Relaxed structures: Rb4KH5

In Rb4KH5, every K atom was replaced by Na or Cs. Each began in the structure of Rb4KH5, and the atoms and the lattice relaxed within its symmetry.

Rb4KH5 (R-3m), relaxed in TM (VASP):
{"group": "R-3m", "cell": {"a": 4.139, "c": 50.87}, "sites": [["H", "3b", 0, 0, 0.5], ["H", "6c", 0, 0, 0.0987], ["H", "6c", 0, 0, 0.3028], ["K", "3a", 0, 0, 0], ["Rb", "6c", 0, 0, 0.2006], ["Rb", "6c", 0, 0, 0.3981]]}

Rb4KH5 (R-3m), relaxed in optB88-vdW (CP2K):
{"group": "R-3m", "cell": {"a": 4.081, "c": 49.897}, "sites": [["H", "3b", 0, 0, 0.5], ["H", "6c", 0, 0, 0.0986], ["H", "6c", 0, 0, 0.3032], ["K", "3a", 0, 0, 0], ["Rb", "6c", 0, 0, 0.2007], ["Rb", "6c", 0, 0, 0.3978]]}

Rb4CsH5 (R-3m), relaxed in r2SCAN+D4 (our DFT code):
{"group": "R-3m", "cell": {"a": 4.255, "c": 52.333}, "sites": [["Cs", "3a", 0, 0, 0], ["H", "3b", 0, 0, 0.5], ["H", "6c", 0, 0, 0.1015], ["H", "6c", 0, 0, 0.2968], ["Rb", "6c", 0, 0, 0.1993], ["Rb", "6c", 0, 0, 0.4022]]}

Rb4CsH5 (R-3m), relaxed in TM (VASP):
{"group": "R-3m", "cell": {"a": 4.231, "c": 52.1}, "sites": [["Cs", "3a", 0, 0, 0], ["H", "3b", 0, 0, 0.5], ["H", "6c", 0, 0, 0.1018], ["H", "6c", 0, 0, 0.2966], ["Rb", "6c", 0, 0, 0.1991], ["Rb", "6c", 0, 0, 0.4025]]}

Rb4CsH5 (R-3m), relaxed in optB88-vdW (CP2K):
{"group": "R-3m", "cell": {"a": 4.183, "c": 51.157}, "sites": [["Cs", "3a", 0, 0, 0], ["H", "3b", 0, 0, 0.5], ["H", "6c", 0, 0, 0.1018], ["H", "6c", 0, 0, 0.2954], ["Rb", "6c", 0, 0, 0.1991], ["Rb", "6c", 0, 0, 0.4027]]}
